Relaxed structures: CuBiSe2

In CuBiSe2, every Se atom was replaced by S or Te. Each began in the structure of CuBiSe2, and the atoms and the lattice relaxed within its symmetry.

CuBiSe2 (R3m), unstable to distortion according to a learned potential, relaxed in PBE (VASP):
{"group": "R3m", "cell": {"a": 4.227, "c": 21.581}, "sites": [["Bi", "3a", 0, 0, 0.0125], ["Cu", "3a", 0, 0, 0.4874], ["Se", "3a", 0, 0, 0.1441], ["Se", "3a", 0, 0, 0.6069]]}

CuBiS2 (R3m), unstable to distortion according to a learned potential, relaxed in PBE (VASP):
{"group": "R3m", "cell": {"a": 3.995, "c": 20.932}, "sites": [["Bi", "3a", 0, 0, 0.9876], ["Cu", "3a", 0, 0, 0.5095], ["S", "3a", 0, 0, 0.3949], ["S", "3a", 0, 0, 0.857]]}

CuBiTe2 (R3m), unstable to distortion according to a learned potential, relaxed in PBE (VASP):
{"group": "R3m", "cell": {"a": 4.474, "c": 23.323}, "sites": [["Bi", "3a", 0, 0, 0.0122], ["Cu", "3a", 0, 0, 0.4892], ["Te", "3a", 0, 0, 0.1436], ["Te", "3a", 0, 0, 0.606]]}

CuBiS2 (R3m), held on the lattice of CuBiSe2, relaxed in PBE (VASP):
{"group": "R3m", "cell": {"a": 4.227, "c": 21.583}, "sites": [["Bi", "3a", 0, 0, 0.9849], ["Cu", "3a", 0, 0, 0.5268], ["S", "3a", 0, 0, 0.3767], ["S", "3a", 0, 0, 0.8606]]}
